Computed properties of Cu2CdSnO4 (I4mm)

The starting structure is that of SnO (P4/nmm), with 1/2 of the Sn replaced by Cu and 1/4 of the Sn replaced by Cd in one ordered arrangement.

VASP relaxed the cell in r2SCAN+D3(BJ), with PBE PAW potentials (O, Cu, Cd, Sn_d), a 520 eV cutoff, Gaussian smearing of 0.1 eV. A copy was also relaxed with rev-vdW-DF2 (VASP).

Computing times, on virtual CPUs of a shared Intel Xeon server
Method | k-points | One run
r2SCAN+D3(BJ) (VASP) | 9×9×9 | not given
r2SCAN+D3(BJ) (GPAW) | 9×9×9 | 5 min on 8 CPUs
rev-vdW-DF2 (VASP) | 9×9×9 | not given
r2SCAN+D3(BJ) (VASP, second run) | 9×9×9 | not given
One run is the wall time to compute the 8-atom cell from scratch, at fixed geometry with those k-points, plus any analysis of its bands, orbitals and charges, which differs between methods.

A machine-learned potential finds that this structure, once disturbed, distorts and gains at least 23 meV per atom. The density of states is a broadened average over interpolated bands, and can be 20% or more from the value at the Fermi level itself.

The crystal is tetragonal (I4mm). Its primitive cell in fractional coordinates:
a, b, c = 5.081, 5.081, 5.081 Å; α, β, γ = 114.08°, 114.08°, 100.61°
O 0.473 0.473 0.5234
O 0.9496 0.473 0
O 0.9496 0.9496 0.4766
O 0.473 0.9496 0
Cu 0.6838 0.1838 0.5
Cu 0.1838 0.6838 0.5
Cd 0.3981 0.3981 0
Sn 0.889 0.889 0

Property | Method and value
Formation energy (eV/atom) | r2SCAN+D3(BJ) gives −0.869, rev-vdW-DF2 gives −0.868
Volume per atom (Å³) | r2SCAN+D3(BJ) gives 12.40, rev-vdW-DF2 gives 12.67
Density of states at E_F (states/eV per atom) | r2SCAN+D3(BJ) gives 0.38, rev-vdW-DF2 gives 0.40

It has no band gap in r2SCAN+D3(BJ), and the states at the Fermi level are mainly O p and Cu d.